Relaxed structures: BaAg2S2

In BaAg2S2, every S atom was replaced by O or Se. Each began in the structure of BaAg2S2, and the atoms and the lattice relaxed within its symmetry.

BaAg2Se2 (P-3m1), relaxed in PBEsol (GPAW):
{"group": "P-3m1", "cell": {"a": 4.476, "c": 7.357}, "sites": [["Ag", "2d", "1/3", "2/3", 0.6304], ["Ba", "1a", 0, 0, 0], ["Se", "2d", "1/3", "2/3", 0.2601]]}

BaAg2Se2 (P-3m1), held on the lattice of BaAg2S2, relaxed in PBEsol (GPAW):
{"group": "P-3m1", "cell": {"a": 4.313, "c": 7.142}, "sites": [["Ag", "2d", "1/3", "2/3", 0.6292], ["Ba", "1a", 0, 0, 0], ["Se", "2d", "1/3", "2/3", 0.2568]]}
